Monoclinic Tl2CSe2S from first principles

This crystal was built from Tl2CS3 (C2/c) by replacing 66.7% of the S by Se in an ordered pattern.

Method
VASP relaxed the cell in r2SCAN, with PBE PAW potentials (C, S, Se, Tl_d), a 520 eV cutoff, Gaussian smearing of 0.02 eV. That geometry also served for the hybrid HSE06 (VASP).

Computing times, on virtual CPUs of a shared AMD EPYC server
Method | k-points | One run
r2SCAN (VASP) | 5×5×3 | not given
r2SCAN (GPAW) | 5×5×3 | 3.7 min on 8 CPUs
LAK (VASP) | 5×5×3 | not given
mBEEF (VASP) | 5×5×3 | not given
revPBE0 (VASP) | 3×3×2 | not given
HSE06 (VASP) | 3×3×2 | not given
One run is the wall time to compute the 12-atom cell from scratch, at fixed geometry with those k-points, plus any analysis of its bands, orbitals and charges, which differs between methods.

Spin-orbit coupling is left out of the properties listed below, though the crystal holds Tl. The formation energy's elemental references include diamond-cubic C and the S8 molecule.

Structure
data_Tl2CSe2S
_symmetry_space_group_name_H-M 'Cc'
_symmetry_Int_Tables_number 9
_cell_length_a 11.201
_cell_length_b 6.872
_cell_length_c 9.61
_cell_angle_alpha 90
_cell_angle_beta 117.63
_cell_angle_gamma 90
loop_
_atom_site_label
_atom_site_fract_x
_atom_site_fract_y
_atom_site_fract_z
C1 0.4967 0.444 0.2455
Se1 0.499 0.1702 0.2491
Se2 0.1243 0.0808 0.4204
S1 0.3828 0.5671 0.088
Tl1 0.157 0.2985 0.1263
Tl2 0.3402 0.2044 0.8706

Properties
Method | Band gap (eV) | Formation energy (eV/atom) | Volume per atom (Å³) | Harmonic-mean hole mass (m_e)
r2SCAN | 1.63 | −0.068 | 27.30 | 1.23
HSE06 | 2.20 | n/a | n/a | n/a

In r2SCAN the gap is indirect; the valence edge is mainly Se p; the conduction edge is mainly C p and Se p. The machine-learned potential PET-OMat-S disagrees on the volume per atom, giving 30.41 Å³. revPBE0 typically makes a semiconductor's gap 0.6 eV too wide. The hybrid revPBE0 in the program VASP disagrees on the band gap, giving 2.89 eV.

Stability
At 0 K, the machine-learned potential PET-OMat-S finds almost no stiffness against one strain. Its r2SCAN energy of mixing from Tl2CS3 and Tl2CSe3 in the C2/c structure is −4 meV/atom.